Relaxed structures: Bi4S3Te3

Biaxial strain was applied to Bi4S3Te3 in the (100) plane. Positive strain is tensile. Indices refer to the conventional cell of the ordered crystal (Cm). On the hexagonal axes of the simpler crystal in which S and Te aren't told apart, (100) is of the type {0001}. The atoms and the rest of the lattice relaxed, so that the only stress is the imposed one.

Bi4S3Te3 (Cm), relaxed in PBE+D3(BJ) (VASP):
{"group": "Cm", "cell": {"a": 19.408, "b": 4.195, "c": 7.248, "beta": 97.28}, "sites": [["Bi", "2a", 0.0925, 0, 0.6809], ["Bi", "2a", 0.1028, 0.5, 0.2101], ["Bi", "2a", 0.3926, 0, 0.7904], ["Bi", "2a", 0.397, 0.5, 0.3101], ["S", "2a", 0.3199, 0.5, 0.6052], ["S", "2a", 0.3266, 0, 0.1138], ["S", "2a", 0.4896, 0, 0.5022], ["Te", "2a", 0.1857, 0.5, 0.8884], ["Te", "2a", 0.1977, 0, 0.4009], ["Te", "2a", 0.4955, 0.5, 0.998]]}

Bi4S3Te3 (Cm), +0.8% biaxial strain in the (100) plane, relaxed in PBE+D3(BJ) (VASP):
{"group": "Cm", "cell": {"a": 19.235, "b": 4.228, "c": 7.306, "beta": 97.4}, "sites": [["Bi", "2a", 0.0928, 0, 0.6817], ["Bi", "2a", 0.1028, 0.5, 0.2094], ["Bi", "2a", 0.3923, 0, 0.7897], ["Bi", "2a", 0.3968, 0.5, 0.3099], ["S", "2a", 0.32, 0.5, 0.6048], ["S", "2a", 0.3267, 0, 0.1143], ["S", "2a", 0.4896, 0, 0.5031], ["Te", "2a", 0.1862, 0.5, 0.889], ["Te", "2a", 0.1975, 0, 0.4005], ["Te", "2a", 0.4952, 0.5, 0.9975]]}

Bi4S3Te3 (Cm), +1.6% biaxial strain in the (100) plane, relaxed in PBE+D3(BJ) (VASP):
{"group": "Cm", "cell": {"a": 19.061, "b": 4.262, "c": 7.364, "beta": 97.53}, "sites": [["Bi", "2a", 0.1036, 0, 0.6905], ["Bi", "2a", 0.1079, 0.5, 0.2112], ["Bi", "2a", 0.3972, 0, 0.7912], ["Bi", "2a", 0.4069, 0.5, 0.3176], ["S", "2a", 0.0103, 0.5, 0.4958], ["S", "2a", 0.1733, 0.5, 0.8851], ["S", "2a", 0.1799, 0, 0.3957], ["Te", "2a", 0.0051, 0, 0.0029], ["Te", "2a", 0.3026, 0.5, 0.5996], ["Te", "2a", 0.3133, 0, 0.1104]]}

Bi4S3Te3 (Cm), +2.4% biaxial strain in the (100) plane, relaxed in PBE+D3(BJ) (VASP):
{"group": "Cm", "cell": {"a": 18.878, "b": 4.295, "c": 7.422, "beta": 97.66}, "sites": [["Bi", "2a", 0.0934, 0, 0.6831], ["Bi", "2a", 0.103, 0.5, 0.2078], ["Bi", "2a", 0.392, 0, 0.7873], ["Bi", "2a", 0.396, 0.5, 0.3091], ["S", "2a", 0.32, 0.5, 0.6036], ["S", "2a", 0.3267, 0, 0.1161], ["S", "2a", 0.4897, 0, 0.5062], ["Te", "2a", 0.1874, 0.5, 0.8902], ["Te", "2a", 0.1973, 0, 0.4], ["Te", "2a", 0.4945, 0.5, 0.9966]]}

Bi4S3Te3 (Cm), +2.4% biaxial strain in the (100) plane, other dimensions held, relaxed in PBE+D3(BJ) (VASP):
{"group": "Cm", "cell": {"a": 19.416, "b": 4.295, "c": 7.422, "beta": 97.45}, "sites": [["Bi", "2a", 0.0907, 0, 0.6818], ["Bi", "2a", 0.102, 0.5, 0.2064], ["Bi", "2a", 0.3941, 0, 0.7874], ["Bi", "2a", 0.397, 0.5, 0.3092], ["S", "2a", 0.3235, 0.5, 0.6048], ["S", "2a", 0.3302, 0, 0.1179], ["S", "2a", 0.49, 0, 0.5079], ["Te", "2a", 0.1833, 0.5, 0.8869], ["Te", "2a", 0.194, 0, 0.4001], ["Te", "2a", 0.4951, 0.5, 0.9976]]}
